Orthorhombic HfGe7N8O4 from first principles

This crystal was derived from Hf2N2O (C2/m) by replacing 87.5% of the Hf by Zr in an ordered pattern, then replacing Zr by Ge.

Our DFT code relaxed the cell in HSE06, with our DFT code's soft PAW datasets, plane waves to 420 eV, Gaussian smearing of 0.02 eV. A copy was also relaxed with r2SCAN (our DFT code) and the machine-learned potential MACE-MPA-0.

Computing times, on virtual CPUs of a shared AMD EPYC server
Method | k-points | One run
HSE06 (our DFT code) | 4×4×4 | 2.4 min on 4 CPUs
HSE06 (VASP) | 3×3×3 | not given
r2SCAN (our DFT code) | 4×4×4 | 1.7 min on 1 CPU
SCAN (VASP) | 4×4×4 | not given
mTASK (VASP) | 4×4×4 | not given
DD-PBE0 (our DFT code) | 3×3×3 | 2.1 min on 2 CPUs
MACE-MPA-0 | n/a | under 1 s on 1 CPU
One run is the wall time to compute the 20-atom cell from scratch, at fixed geometry with those k-points, plus any analysis of its bands, orbitals and charges, which differs between methods. One run of DD-PBE0 (our DFT code) leaves out the run for its permittivity. Semilocal runs correct the energies, forces and stresses of HSE06 (VASP) for a coarse k-mesh, and a single run's time leaves them out.

A machine-learned potential finds that this structure, once disturbed, distorts and gains at least 192 meV per atom.

Method | Band gap (eV) | Formation energy (eV/atom) | Volume per atom (Å³) | Bulk modulus (GPa)
HSE06 | 1.18 | −0.509 | 13.50 | n/a
r2SCAN | 0.46 | −0.581 | 13.57 | n/a
MACE-MPA-0 | n/a | −0.688 | 13.81 | 154

In HSE06 the gap is direct. In VASP, HSE06 gives a formation energy of −0.579 eV/atom. The hybrid DD-PBE0 in our DFT code disagrees on the band gap, giving 1.65 eV. AM05 in the program Quantum ESPRESSO disagrees on the band gap, giving 0.05 eV.

At 0 K, PBEsol in our DFT code finds it unstable, with imaginary vibration at the zone centre (down to 644i cm⁻¹).

The crystal is orthorhombic, Imm2 (No. 44), with a = 5.225 Å, b = 10.443 Å, c = 9.898 Å. Its sites are N 8e (0.248, 0.3759, 0.243), 8e (0.259, 0.1314, 0.261); O 2a (0, 0, 0.982), 2b (0, 1/2, 0.000), 4d (0, 0.2722, 0.503); Ge 2a (0, 0, 0.808), 2b (1/2, 0, 0.327), 4d (0, 0.2549, 0.327), 2b (0, 1/2, 0.174), 4d (0, 0.2511, 0.681); Hf 2a (0, 0, 0.171).